Relaxed structures: BaSrTiSe4

In BaSrTiSe4, one Ti atom in 4 was replaced by Al, Zr or Nb. All runs used one cell of 28 atoms, in which the atoms and the lattice relaxed.

BaSrTiSe4 (P21/m), relaxed in r2SCAN+D3(BJ):
{"group": "P2_1/m", "cell": {"a": 7.055, "b": 6.983, "c": 8.934, "beta": 108.27}, "sites": [["Ba", "2e", 0.2286, 0.75, 0.4307], ["Se", "2e", 0.0826, 0.25, 0.366], ["Se", "2e", 0.0965, 0.25, 0.923], ["Se", "4f", 0.4918, 0.0084, 0.749], ["Sr", "2e", 0.2768, 0.75, 0.95], ["Ti", "2e", 0.2798, 0.25, 0.193]]}

Al substituting for Ti in BaSrTiSe4 (P21/m), 1 in 4, relaxed in r2SCAN:
28
Lattice="4.3848 0 8.601 -7.2003 6.8129 -0.009 -7.2003 -6.8129 -0.009" pbc="T T T"
Sr -9.306 1.572 0.464
Sr -2.105 1.834 0.473
Se -8.077 5.11 0.638
Se -8.115 -1.703 0.652
Ti -5.746 -5.108 1.635
Ti -5.746 1.702 1.635
Se -4.25 -3.346 2.115
Se -4.25 -0.06 2.115
Se -11.49 -0.073 2.159
Se -4.29 3.48 2.168
Se -7.628 1.7 3.126
Se -0.427 1.706 3.135
Ba -6.786 -1.703 3.654
Ba -6.812 5.11 3.707
Ba -3.222 -5.034 4.868
Ba -3.222 1.628 4.868
Se -9.593 -1.703 5.466
Se -2.351 -1.703 5.466
Se -5.757 -3.437 6.415
Se -5.757 0.031 6.415
Se -5.777 3.333 6.448
Se 1.423 0.074 6.457
Al -4.185 -1.703 6.955
Ti -4.245 5.11 6.964
Se -1.921 -5.12 7.938
Se -1.921 1.714 7.938
Sr -7.883 -1.703 8.136
Sr -0.781 -1.703 8.149

Al substituting for Ti in BaSrTiSe4 (P21/m), 1 in 4, relaxed in PBEsol:
28
Lattice="4.2556 0 8.5106 -7.0508 6.6369 0.0231 -7.0508 -6.6369 0.0231" pbc="T T T"
Sr -9.117 1.563 0.494
Sr -2.066 1.756 0.471
Se -7.971 -1.659 0.704
Se -7.932 4.978 0.681
Ti -5.623 -4.977 1.655
Ti -5.623 1.659 1.655
Se -4.127 -3.231 2.145
Se -4.127 -0.088 2.145
Se -11.211 -0.096 2.219
Se -4.16 3.414 2.196
Se -0.432 1.657 3.13
Se -7.482 1.662 3.154
Ba -6.656 -1.659 3.656
Ba -6.683 4.978 3.694
Ba -3.178 -4.914 4.85
Ba -3.178 1.596 4.85
Se -9.419 -1.659 5.441
Se -2.317 -1.659 5.409
Se -5.707 -3.396 6.367
Se -5.707 0.078 6.367
Se 1.309 0.095 6.366
Se -5.742 3.224 6.389
Al -4.142 -1.659 6.908
Ti -4.202 4.978 6.914
Se -1.898 -4.996 7.867
Se -1.898 1.677 7.867
Sr -7.748 -1.659 8.107
Sr -0.806 -1.659 8.092

Al substituting for Ti in BaSrTiSe4 (P21/m), 1 in 4, relaxed in r2SCAN+D3(BJ):
28
Lattice="4.3272 0 8.5455 -7.13 6.7437 0.0035 -7.13 -6.7437 0.0035" pbc="T T T"
Sr -9.214 1.569 0.475
Sr -2.084 1.803 0.472
Se -8.049 -1.686 0.667
Se -8.016 5.058 0.658
Ti -5.682 -5.057 1.641
Ti -5.682 1.685 1.641
Se -4.188 -3.301 2.118
Se -4.188 -0.071 2.118
Se -11.356 -0.082 2.18
Se -4.226 3.454 2.177
Se -7.555 1.683 3.135
Se -0.425 1.689 3.131
Ba -6.729 -1.686 3.647
Ba -6.757 5.058 3.695
Ba -3.195 -4.99 4.851
Ba -3.195 1.618 4.851
Se -9.514 -1.686 5.438
Se -2.345 -1.686 5.426
Se -5.733 -3.416 6.381
Se -5.733 0.045 6.381
Se 1.372 0.083 6.407
Se -5.758 3.289 6.411
Al -4.168 -1.686 6.918
Ti -4.227 5.058 6.928
Se -1.902 -5.075 7.888
Se -1.902 1.703 7.888
Sr -7.819 -1.686 8.106
Sr -0.79 -1.686 8.103

Al substituting for Ti in BaSrTiSe4 (P21/m), 1 in 4, relaxed in HSE06:
28
Lattice="4.3947 0 8.6017 -7.2059 6.8003 -0.0144 -7.2059 -6.8003 -0.0144" pbc="T T T"
Sr -9.309 1.564 0.458
Sr -2.103 1.836 0.473
Se -8.117 -1.7 0.65
Se -8.09 5.1 0.623
Ti -5.755 -5.097 1.628
Ti -5.755 1.696 1.628
Se -4.266 -3.343 2.116
Se -11.512 -0.071 2.146
Se -4.266 -0.058 2.116
Se -4.306 3.471 2.161
Se -7.632 1.698 3.113
Se -0.426 1.703 3.127
Ba -6.789 -1.7 3.642
Ba -6.804 5.1 3.699
Ba -3.226 -5.021 4.863
Ba -3.226 1.621 4.863
Se -9.601 -1.7 5.465
Se -2.335 -1.7 5.467
Se -5.752 -3.417 6.407
Se -5.752 0.017 6.407
Se -5.755 3.315 6.44
Se 1.451 0.085 6.455
Al -4.163 -1.7 6.956
Ti -4.246 5.1 6.958
Se -1.916 -5.103 7.94
Se -1.916 1.703 7.94
Sr -7.898 -1.7 8.129
Sr -0.773 -1.7 8.15

Zr substituting for Ti in BaSrTiSe4 (P21/m), 1 in 4, relaxed in r2SCAN:
28
Lattice="4.3941 0 8.5423 -7.1938 7.1176 -0.0201 -7.1938 -7.1176 -0.0201" pbc="T T T"
Sr -2.149 1.734 0.435
Sr -9.343 1.824 0.415
Se -8.08 5.338 0.625
Se -8.02 -1.779 0.781
Ti -5.763 -5.321 1.608
Ti -5.763 1.763 1.608
Se -11.492 -0.027 2.038
Se -4.292 -3.523 2.133
Se -4.292 -0.036 2.133
Se -4.298 3.586 2.058
Se -0.443 1.748 3.1
Se -7.637 1.81 3.08
Ba -6.684 5.338 3.642
Ba -6.723 -1.779 3.706
Ba -3.254 -5.372 4.818
Ba -3.254 1.813 4.818
Se -9.56 -1.779 5.378
Se -2.23 -1.779 5.364
Se -5.783 -3.668 6.392
Se 1.498 0.029 6.41
Se -5.783 0.109 6.392
Se -5.696 3.529 6.39
Zr -4.209 -1.779 6.913
Ti -4.242 5.338 6.877
Se -1.958 -5.268 7.866
Se -1.958 1.709 7.866
Sr -7.887 -1.779 8.058
Sr -0.612 -1.779 8.127

Zr substituting for Ti in BaSrTiSe4 (P21/m), 1 in 4, relaxed in PBEsol:
28
Lattice="4.2684 0 8.4538 -7.0459 6.9205 0.0099 -7.0459 -6.9205 0.0099" pbc="T T T"
Sr -2.098 1.688 0.437
Sr -9.143 1.773 0.447
Se -7.948 5.19 0.663
Se -7.896 -1.73 0.822
Ti -5.628 -5.168 1.63
Ti -5.628 1.707 1.63
Se -11.215 -0.057 2.093
Se -4.169 3.518 2.083
Se -4.16 -3.389 2.166
Se -4.16 -0.071 2.166
Se -0.438 1.704 3.097
Se -7.483 1.756 3.107
Ba -6.564 5.19 3.628
Ba -6.604 -1.73 3.7
Ba -3.2 -5.221 4.8
Ba -3.2 1.761 4.8
Se -2.213 -1.73 5.305
Se -9.394 -1.73 5.351
Se -5.743 -3.598 6.338
Se -5.743 0.138 6.338
Se 1.389 0.061 6.32
Se -5.657 3.399 6.33
Ti -4.208 5.19 6.824
Zr -4.17 -1.73 6.864
Se -1.922 -5.102 7.799
Se -1.922 1.642 7.799
Sr -7.768 -1.73 8.027
Sr -0.641 -1.73 8.067

Zr substituting for Ti in BaSrTiSe4 (P21/m), 1 in 4, relaxed in r2SCAN+D3(BJ):
28
Lattice="4.3382 0 8.4947 -7.1269 7.0249 -0.0074 -7.1269 -7.0249 -0.0074" pbc="T T T"
Sr -2.119 1.711 0.44
Sr -9.246 1.802 0.433
Se -8.028 5.269 0.644
Se -7.97 -1.756 0.799
Ti -5.694 -5.25 1.617
Ti -5.694 1.737 1.617
Se -4.225 -3.46 2.142
Se -4.225 -0.052 2.142
Se -11.359 -0.04 2.058
Se -4.232 3.553 2.065
Se -0.43 1.729 3.103
Se -7.557 1.783 3.096
Ba -6.633 5.269 3.632
Ba -6.674 -1.756 3.7
Ba -3.223 -5.3 4.805
Ba -3.223 1.788 4.805
Se -2.234 -1.756 5.321
Se -9.494 -1.756 5.352
Se -5.772 -3.635 6.364
Se 1.443 0.043 6.366
Se -5.772 0.122 6.364
Se -5.684 3.469 6.359
Ti -4.233 5.269 6.845
Zr -4.199 -1.756 6.882
Se -1.934 -5.195 7.826
Se -1.934 1.683 7.826
Sr -7.839 -1.756 8.032
Sr -0.632 -1.756 8.085

Zr substituting for Ti in BaSrTiSe4 (P21/m), 1 in 4, relaxed in HSE06:
28
Lattice="4.397 0 8.5395 -7.1932 7.1185 -0.0228 -7.1932 -7.1185 -0.0228" pbc="T T T"
Sr -2.151 1.735 0.43
Sr -9.345 1.824 0.407
Se -8.078 5.339 0.615
Se -8.014 -1.78 0.775
Ti -5.773 -5.322 1.602
Ti -5.773 1.763 1.602
Se -11.505 -0.022 2.033
Se -4.305 -3.53 2.133
Se -4.305 -0.029 2.133
Se -4.311 3.581 2.056
Se -0.449 1.746 3.088
Se -7.642 1.813 3.066
Ba -6.68 5.339 3.637
Ba -6.716 -1.78 3.701
Ba -3.259 -5.374 4.814
Ba -3.259 1.815 4.814
Se -9.55 -1.78 5.381
Se -2.218 -1.78 5.373
Se -5.766 -3.665 6.383
Se 1.514 0.024 6.405
Se -5.766 0.105 6.383
Se -5.679 3.536 6.382
Zr -4.196 -1.78 6.911
Ti -4.229 5.339 6.873
Se -1.956 -5.268 7.866
Se -1.956 1.709 7.866
Sr -7.881 -1.78 8.054
Sr -0.605 -1.78 8.128

Nb substituting for Ti in BaSrTiSe4 (P21/m), 1 in 4, spin-polarized, relaxed in r2SCAN:
28
Lattice="4.378 0 8.5221 -7.1662 7.094 -0.0206 -7.1662 -7.094 -0.0206" pbc="T T T"
Sr -2.139 1.724 0.423
Sr -9.305 1.823 0.402
Se -8.044 5.321 0.615
Se -8.062 -1.774 0.783
Ti -5.736 -5.3 1.605
Ti -5.736 1.753 1.605
Se -11.442 -0.029 2.032
Se -4.271 -3.5 2.123
Se -4.271 -0.047 2.123
Se -4.276 3.576 2.053
Se -7.609 1.786 3.08
Se -0.443 1.761 3.1
Ba -6.666 5.321 3.622
Ba -6.673 -1.774 3.731
Ba -3.262 -5.348 4.817
Ba -3.262 1.801 4.817
Se -9.538 -1.774 5.349
Se -2.287 -1.774 5.317
Se -5.691 -3.596 6.405
Se -5.691 0.049 6.405
Se 1.462 0.036 6.387
Se -5.704 3.511 6.367
Ti -4.245 5.321 6.85
Nb -4.114 -1.774 6.938
Se -1.936 -5.231 7.84
Se -1.936 1.684 7.84
Sr -7.833 -1.774 8.015
Sr -0.648 -1.774 8.09

Nb substituting for Ti in BaSrTiSe4 (P21/m), 1 in 4, spin-polarized, relaxed in PBEsol:
28
Lattice="4.2633 0 8.4233 -7.0246 6.8909 0.0034 -7.0246 -6.8909 0.0034" pbc="T T T"
Sr -2.077 1.65 0.436
Sr -9.102 1.795 0.439
Se -7.93 5.168 0.658
Se -7.929 -1.723 0.791
Ti -5.597 -5.147 1.619
Ti -5.597 1.702 1.619
Se -4.14 -3.363 2.146
Se -11.165 -0.064 2.074
Se -4.14 -0.083 2.146
Se -4.14 3.509 2.071
Se -7.453 1.724 3.104
Se -0.428 1.722 3.101
Ba -6.555 5.168 3.603
Ba -6.574 -1.723 3.688
Ba -3.2 -5.209 4.782
Ba -3.2 1.764 4.782
Se -9.37 -1.723 5.306
Se -2.28 -1.723 5.262
Se -5.642 -3.532 6.34
Se -5.642 0.086 6.34
Se 1.356 0.071 6.288
Se -5.669 3.374 6.292
Ti -4.212 5.168 6.784
Nb -4.103 -1.723 6.86
Se -1.894 -5.09 7.753
Se -1.894 1.644 7.753
Sr -7.746 -1.723 7.975
Sr -0.681 -1.723 8.006

Nb substituting for Ti in BaSrTiSe4 (P21/m), 1 in 4, spin-polarized, relaxed in r2SCAN+D3(BJ):
28
Lattice="4.3216 0 8.4728 -7.098 7.0046 -0.0081 -7.098 -7.0046 -0.0081" pbc="T T T"
Sr -2.109 1.699 0.428
Sr -9.207 1.803 0.42
Se -7.99 5.253 0.633
Se -8.008 -1.751 0.804
Ti -5.667 -5.232 1.613
Ti -5.667 1.73 1.613
Se -4.204 -3.441 2.129
Se -4.204 -0.061 2.129
Se -11.308 -0.043 2.052
Se -4.21 3.545 2.06
Se -0.431 1.742 3.104
Se -7.529 1.76 3.095
Ba -6.617 5.253 3.612
Ba -6.623 -1.751 3.722
Ba -3.23 -5.28 4.801
Ba -3.23 1.778 4.801
Se -9.469 -1.751 5.323
Se -2.291 -1.751 5.273
Se 1.406 0.05 6.342
Se -5.692 3.452 6.334
Se -5.674 -3.565 6.378
Se -5.674 0.063 6.378
Ti -4.235 5.253 6.816
Nb -4.1 -1.751 6.908
Se -1.913 -5.166 7.797
Se -1.913 1.663 7.797
Sr -7.785 -1.751 7.987
Sr -0.669 -1.751 8.045

Nb substituting for Ti in BaSrTiSe4 (P21/m), 1 in 4, spin-polarized, relaxed in HSE06:
28
Lattice="4.3891 0 8.5174 -7.1728 7.0963 -0.0265 -7.1728 -7.0963 -0.0265" pbc="T T T"
Sr -2.144 1.737 0.414
Sr -9.317 1.812 0.387
Se -8.048 5.322 0.6
Se -8.059 -1.774 0.774
Ti -5.753 -5.302 1.595
Ti -5.753 1.754 1.595
Se -11.469 -0.023 2.02
Se -4.296 3.572 2.046
Se -4.289 -3.511 2.122
Se -4.289 -0.037 2.122
Se -7.623 1.794 3.059
Se -0.45 1.754 3.085
Ba -6.662 5.322 3.61
Ba -6.669 -1.774 3.73
Ba -3.271 -5.345 4.811
Ba -3.271 1.797 4.811
Se -9.542 -1.774 5.34
Se -2.267 -1.774 5.329
Se -5.684 -3.585 6.39
Se -5.684 0.036 6.39
Se 1.485 0.03 6.382
Se -5.688 3.518 6.356
Ti -4.232 5.322 6.841
Nb -4.094 -1.774 6.934
Se -1.934 -5.226 7.835
Se -1.934 1.678 7.835
Sr -7.828 -1.774 7.995
Sr -0.625 -1.774 8.094
